Relaxed structures: PdCu2Sn4

In PdCu2Sn4, every Cu atom was replaced by Co, Ag or Au. Each began in the structure of PdCu2Sn4, and the atoms and the lattice relaxed within its symmetry.

PdCu2Sn4 (R-3m), relaxed in BEEF-vdW (VASP):
{"group": "R-3m", "cell": {"a": 4.366, "c": 27.722}, "sites": [["Cu", "6c", 0, 0, 0.0969], ["Pd", "3a", 0, 0, 0], ["Sn", "6c", 0, 0, 0.2007], ["Sn", "6c", 0, 0, 0.3795]]}

PdCu2Sn4 (R-3m), relaxed in r2SCAN+rVV10 (our DFT code):
{"group": "R-3m", "cell": {"a": 4.256, "c": 26.894}, "sites": [["Cu", "6c", 0, 0, 0.0972], ["Pd", "3a", 0, 0, 0], ["Sn", "6c", 0, 0, 0.2006], ["Sn", "6c", 0, 0, 0.38]]}

PdCu2Sn4 (R-3m), relaxed in HSE06 (our DFT code):
{"group": "R-3m", "cell": {"a": 4.285, "c": 27.169}, "sites": [["Cu", "6c", 0, 0, 0.0969], ["Pd", "3a", 0, 0, 0], ["Sn", "6c", 0, 0, 0.2001], ["Sn", "6c", 0, 0, 0.3784]]}

PdCo2Sn4 (R-3m), relaxed in BEEF-vdW (VASP):
{"group": "R-3m", "cell": {"a": 4.147, "c": 27.869}, "sites": [["Co", "6c", 0, 0, 0.0981], ["Pd", "3a", 0, 0, 0], ["Sn", "6c", 0, 0, 0.1991], ["Sn", "6c", 0, 0, 0.3863]]}

PdCo2Sn4 (R-3m), relaxed in r2SCAN+rVV10 (our DFT code):
{"group": "R-3m", "cell": {"a": 4.064, "c": 27.258}, "sites": [["Co", "6c", 0, 0, 0.098], ["Pd", "3a", 0, 0, 0], ["Sn", "6c", 0, 0, 0.199], ["Sn", "6c", 0, 0, 0.3859]]}

PdCo2Sn4 (R-3m), relaxed in LDA (SIESTA):
{"group": "R-3m", "cell": {"a": 4.049, "c": 26.956}, "sites": [["Co", "6c", 0, 0, 0.0975], ["Pd", "3a", 0, 0, 0], ["Sn", "6c", 0, 0, 0.1993], ["Sn", "6c", 0, 0, 0.3855]]}

PdAg2Sn4 (R-3m), unstable to distortion according to a learned potential, relaxed in BEEF-vdW (VASP):
{"group": "R-3m", "cell": {"a": 4.486, "c": 29.999}, "sites": [["Ag", "6c", 0, 0, 0.094], ["Pd", "3a", 0, 0, 0], ["Sn", "6c", 0, 0, 0.196], ["Sn", "6c", 0, 0, 0.3717]]}

PdAg2Sn4 (R-3m), unstable to distortion according to a learned potential, relaxed in r2SCAN+rVV10 (our DFT code):
{"group": "R-3m", "cell": {"a": 4.366, "c": 29.028}, "sites": [["Ag", "6c", 0, 0, 0.0945], ["Pd", "3a", 0, 0, 0], ["Sn", "6c", 0, 0, 0.1963], ["Sn", "6c", 0, 0, 0.3722]]}

PdAg2Sn4 (R-3m), unstable to distortion according to a learned potential, relaxed in LDA (SIESTA):
{"group": "R-3m", "cell": {"a": 4.349, "c": 28.508}, "sites": [["Ag", "6c", 0, 0, 0.0944], ["Pd", "3a", 0, 0, 0], ["Sn", "6c", 0, 0, 0.1976], ["Sn", "6c", 0, 0, 0.3732]]}

PdAu2Sn4 (R-3m), relaxed in BEEF-vdW (VASP):
{"group": "R-3m", "cell": {"a": 4.522, "c": 29.326}, "sites": [["Au", "6c", 0, 0, 0.0963], ["Pd", "3a", 0, 0, 0], ["Sn", "6c", 0, 0, 0.2002], ["Sn", "6c", 0, 0, 0.3734]]}

PdAu2Sn4 (R-3m), relaxed in r2SCAN+rVV10 (our DFT code):
{"group": "R-3m", "cell": {"a": 4.412, "c": 28.191}, "sites": [["Au", "6c", 0, 0, 0.0973], ["Pd", "3a", 0, 0, 0], ["Sn", "6c", 0, 0, 0.2006], ["Sn", "6c", 0, 0, 0.3743]]}

PdAu2Sn4 (R-3m), relaxed in HSE06 (our DFT code):
{"group": "R-3m", "cell": {"a": 4.438, "c": 28.266}, "sites": [["Au", "6c", 0, 0, 0.0974], ["Pd", "3a", 0, 0, 0], ["Sn", "6c", 0, 0, 0.2008], ["Sn", "6c", 0, 0, 0.3742]]}

PdAu2Sn4 (R-3m), relaxed in LDA (SIESTA):
{"group": "R-3m", "cell": {"a": 4.402, "c": 27.889}, "sites": [["Au", "6c", 0, 0, 0.096], ["Pd", "3a", 0, 0, 0], ["Sn", "6c", 0, 0, 0.2006], ["Sn", "6c", 0, 0, 0.3741]]}

PdAg2Sn4 (R-3m), held on the lattice of PdCu2Sn4, relaxed in r2SCAN (our DFT code):
{"group": "R-3m", "cell": {"a": 4.277, "c": 27.028}, "sites": [["Ag", "6c", 0, 0, 0.0966], ["Pd", "3a", 0, 0, 0], ["Sn", "6c", 0, 0, 0.1989], ["Sn", "6c", 0, 0, 0.3744]]}

PdAg2Sn4 (R-3m), held on the lattice of PdCu2Sn4, relaxed in PBEsol (our DFT code):
{"group": "R-3m", "cell": {"a": 4.254, "c": 26.857}, "sites": [["Ag", "6c", 0, 0, 0.0967], ["Pd", "3a", 0, 0, 0], ["Sn", "6c", 0, 0, 0.1995], ["Sn", "6c", 0, 0, 0.3749]]}

PdAg2Sn4 (R-3m), held on the lattice of PdCu2Sn4, relaxed in BEEF-vdW (VASP):
{"group": "R-3m", "cell": {"a": 4.367, "c": 27.721}, "sites": [["Ag", "6c", 0, 0, 0.0962], ["Pd", "3a", 0, 0, 0], ["Sn", "6c", 0, 0, 0.1987], ["Sn", "6c", 0, 0, 0.3742]]}

PdAg2Sn4 (R-3m), held on the lattice of PdCu2Sn4, relaxed in r2SCAN+rVV10 (our DFT code):
{"group": "R-3m", "cell": {"a": 4.256, "c": 26.89}, "sites": [["Ag", "6c", 0, 0, 0.0966], ["Pd", "3a", 0, 0, 0], ["Sn", "6c", 0, 0, 0.199], ["Sn", "6c", 0, 0, 0.3746]]}

PdAg2Sn4 (R-3m), held on the lattice of PdCu2Sn4, relaxed in LDA (SIESTA):
{"group": "R-3m", "cell": {"a": 4.235, "c": 26.671}, "sites": [["Ag", "6c", 0, 0, 0.0962], ["Pd", "3a", 0, 0, 0], ["Sn", "6c", 0, 0, 0.1994], ["Sn", "6c", 0, 0, 0.375]]}
